Magnetic moments of La2HfCo16 (R3m)

The starting structure is that of La2TiCo16 (R3m), with Ti replaced by Hf.

Method
VASP relaxed the atoms and the lattice in PBE, with PBE PAW potentials (Co, La, Hf_pv), a 520 eV cutoff, Gaussian smearing of 0.1 eV and 4×4×4 k-points along the computed cell's own vectors. The spins are collinear and spin–orbit coupling is left out, so no moment has an orbital part. An atom's moment is the part within a sphere round it, so the atoms' moments needn't add up to the cell's. In a test, such moments on V to Ni lay typically 0.2 to 0.4 μB from measured ordered moments.

Computing times, on virtual CPUs of a shared Intel Xeon server
Method | k-points | Work | Runs | Total CPU time
PBE (VASP) | 4×4×4 | 1 cell of 19 atoms, relaxed | 2 | 42 min
A total includes any relaxation, mostly from another method's geometry, and further runs for band edges, spin states, other properties or references, whose cells and meshes can differ.

The PBE formation energy is against the pure elements, each relaxed by the same method, and has no fitted corrections. In a test on known compounds, such values lay typically 0.05 eV per atom from measured enthalpies, and over 0.18 in one case of ten. It doesn't show whether the crystal is stable against other compounds.

Structure
The crystal is trigonal (R3m). Its 19-atom cell in extended XYZ format, in Å:
19
Lattice="4.25 2.4537 4.1037 -4.25 2.4537 4.1037 0 -4.9074 4.1037" pbc="T T T"
Co -1.789 -2.443 8.185
Co -1.221 2.77 8.185
Co 3.01 -0.328 8.185
Co -3.01 -0.328 8.185
Co 1.221 2.77 8.185
Co 1.789 -2.443 8.185
Co 0 2.382 10.268
Co 2.063 -1.191 10.268
Co -2.063 -1.191 10.268
Co 2.141 1.236 6.337
Co 0 -2.472 6.337
Co -2.141 1.236 6.337
Co -2.185 -1.262 6.007
Co 0 2.523 6.007
Co 2.185 -1.262 6.007
Co 0 0 11.021
La 0 0 8.049
La 0 0 4.391
Hf 0 0 1.17

Spin moments in μB, in the same order of atoms:
PBE: 1.51 1.51 1.51 1.51 1.51 1.51 1.38 1.38 1.38 1.31 1.31 1.31 1.37 1.37 1.37 1.36 −0.24 −0.23 −0.40

Results
Property | Method and value
Net spin moment of the 19-atom cell | PBE gives 20.80 μB
Formation energy | PBE gives −0.078 eV/atom
Volume | PBE gives 13.51 Å³ per atom

In PBE the state given has antiparallel spins that don't cancel, and no gap or one of under 0.1 eV. Its spins started with sizes of 2.5 μB on Co. The crystal was relaxed from a start with parallel spins. No other order was tried, so the true one is left open. The relaxation kept the symmetry of the atoms and their starting spins. Any distortions of under 0.02 Å were then averaged out.